Relaxed structures: ScGe2SbTe5

In ScGe2SbTe5, every Te atom was replaced by S or Se. Each began in the structure of ScGe2SbTe5, and the atoms and the lattice relaxed within its symmetry.

ScGe2SbTe5 (P3m1), relaxed in rev-vdW-DF2 (Quantum ESPRESSO):
{"group": "P3m1", "cell": {"a": 4.218, "c": 17.097}, "sites": [["Ge", "1b", "1/3", "2/3", 0.1011], ["Ge", "1c", "2/3", "1/3", 0.8967], ["Sb", "1a", 0, 0, 0.6762], ["Sc", "1a", 0, 0, 0.3174], ["Te", "1a", 0, 0, 0.0073], ["Te", "1b", "1/3", "2/3", 0.4075], ["Te", "1b", "1/3", "2/3", 0.804], ["Te", "1c", "2/3", "1/3", 0.2132], ["Te", "1c", "2/3", "1/3", 0.5768]]}
